Relaxed structures: VTa3NbC5

One point defect at a time was put into VTa3NbC5: V-on-Nb antisite; Ta vacancy (site 2 of 3). The perfect cell has 40 atoms. Its lattice was held, and the atoms relaxed.

VTa3NbC5 (R3m), relaxed in r2SCAN:
{"group": "R3m", "cell": {"a": 3.127, "c": 38.006}, "sites": [["C", "3a", 0, 0, 0.1018], ["C", "3a", 0, 0, 0.2988], ["C", "3a", 0, 0, 0.5025], ["C", "3a", 0, 0, 0.7001], ["C", "3a", 0, 0, 0.8967], ["Nb", "3a", 0, 0, 0.597], ["Ta", "3a", 0, 0, 0.4006], ["Ta", "3a", 0, 0, 0.8028], ["Ta", "3a", 0, 0, 0.9995], ["V", "3a", 0, 0, 0.2002]]}

VTa3NbC5 (R3m), relaxed in PBEsol:
{"group": "R3m", "cell": {"a": 3.109, "c": 37.772}, "sites": [["C", "3a", 0, 0, 0.1019], ["C", "3a", 0, 0, 0.2985], ["C", "3a", 0, 0, 0.5029], ["C", "3a", 0, 0, 0.7], ["C", "3a", 0, 0, 0.8965], ["Nb", "3a", 0, 0, 0.597], ["Ta", "3a", 0, 0, 0.4006], ["Ta", "3a", 0, 0, 0.8029], ["Ta", "3a", 0, 0, 0.9994], ["V", "3a", 0, 0, 0.2001]]}

A neutral V-on-Nb antisite in VTa3NbC5 (R3m), 40-atom cell, relaxed in r2SCAN:
{"group": "R3m", "cell": {"a": 6.254, "c": 38.006}, "sites": [["C", "3a", 0, 0, 0.1034], ["C", "3a", 0, 0, 0.3004], ["C", "3a", 0, 0, 0.4976], ["C", "3a", 0, 0, 0.7014], ["C", "3a", 0, 0, 0.8984], ["C", "9b", 0.0019, 0.5009, 0.8983], ["C", "9b", 0.0032, 0.5016, 0.4971], ["C", "9b", 0.0091, 0.5046, 0.1021], ["C", "9b", 0.1673, 0.3347, 0.6337], ["C", "9b", 0.1687, 0.3374, 0.0353], ["Nb", "9b", 0.0024, 0.5012, 0.4035], ["Ta", "3a", 0, 0, 0.0011], ["Ta", "3a", 0, 0, 0.1953], ["Ta", "3a", 0, 0, 0.6], ["Ta", "9b", 0.0018, 0.5009, 0.001], ["Ta", "9b", 0.0031, 0.5016, 0.1976], ["Ta", "9b", 0.1676, 0.3353, 0.9328], ["V", "3a", 0, 0, 0.4006], ["V", "3a", 0, 0, 0.8024], ["V", "9b", 0.1781, 0.3561, 0.1318]]}

A neutral V-on-Nb antisite in VTa3NbC5 (R3m), 40-atom cell, relaxed in PBEsol:
{"group": "R3m", "cell": {"a": 6.218, "c": 37.772}, "sites": [["C", "3a", 0, 0, 0.1037], ["C", "3a", 0, 0, 0.3004], ["C", "3a", 0, 0, 0.4972], ["C", "3a", 0, 0, 0.7017], ["C", "3a", 0, 0, 0.8982], ["C", "9b", 0.0016, 0.5008, 0.8982], ["C", "9b", 0.0021, 0.501, 0.4965], ["C", "9b", 0.009, 0.5045, 0.1022], ["C", "9b", 0.1672, 0.3345, 0.6337], ["C", "9b", 0.1691, 0.3382, 0.0357], ["Nb", "9b", 0.0018, 0.5009, 0.4033], ["Ta", "3a", 0, 0, 0.0012], ["Ta", "3a", 0, 0, 0.1957], ["Ta", "3a", 0, 0, 0.5998], ["Ta", "9b", 0.0015, 0.5007, 0.0012], ["Ta", "9b", 0.0022, 0.5011, 0.1974], ["Ta", "9b", 0.1674, 0.3348, 0.9328], ["V", "3a", 0, 0, 0.4015], ["V", "3a", 0, 0, 0.8013], ["V", "9b", 0.1764, 0.3528, 0.1321]]}

A neutral Ta vacancy (site 2 of 3) in VTa3NbC5 (R3m), 40-atom cell, relaxed in r2SCAN:
{"group": "R3m", "cell": {"a": 6.254, "c": 38.006}, "sites": [["C", "3a", 0, 0, 0.2011], ["C", "3a", 0, 0, 0.3978], ["C", "3a", 0, 0, 0.6037], ["C", "3a", 0, 0, 0.7993], ["C", "3a", 0, 0, 0.9974], ["C", "9b", 0.0005, 0.5002, 0.9976], ["C", "9b", 0.1675, 0.3351, 0.133], ["C", "9b", 0.1678, 0.3355, 0.5345], ["C", "9b", 0.1685, 0.337, 0.9367], ["C", "9b", 0.1709, 0.3417, 0.7325], ["Nb", "3a", 0, 0, 0.9059], ["Nb", "9b", 0.1698, 0.3396, 0.2358], ["Ta", "3a", 0, 0, 0.1011], ["Ta", "3a", 0, 0, 0.4992], ["Ta", "9b", 0.0032, 0.5016, 0.5009], ["Ta", "9b", 0.1674, 0.3348, 0.0299], ["Ta", "9b", 0.1698, 0.3395, 0.4308], ["V", "3a", 0, 0, 0.2965], ["V", "9b", 0.0243, 0.5122, 0.302]]}

A neutral Ta vacancy (site 2 of 3) in VTa3NbC5 (R3m), 40-atom cell, relaxed in PBEsol:
{"group": "R3m", "cell": {"a": 6.218, "c": 37.772}, "sites": [["C", "3a", 0, 0, 0.2014], ["C", "3a", 0, 0, 0.3977], ["C", "3a", 0, 0, 0.6037], ["C", "3a", 0, 0, 0.7993], ["C", "3a", 0, 0, 0.9968], ["C", "9b", 0.1672, 0.3345, 0.3308], ["C", "9b", 0.1673, 0.3347, 0.133], ["C", "9b", 0.1676, 0.3353, 0.5348], ["C", "9b", 0.1681, 0.3362, 0.937], ["C", "9b", 0.17, 0.3399, 0.7321], ["Nb", "3a", 0, 0, 0.9054], ["Nb", "9b", 0.1692, 0.3384, 0.236], ["Ta", "3a", 0, 0, 0.1008], ["Ta", "3a", 0, 0, 0.4995], ["Ta", "9b", 0.0025, 0.5013, 0.5008], ["Ta", "9b", 0.1672, 0.3345, 0.0299], ["Ta", "9b", 0.1693, 0.3385, 0.431], ["V", "3a", 0, 0, 0.297], ["V", "9b", 0.0215, 0.5107, 0.3015]]}
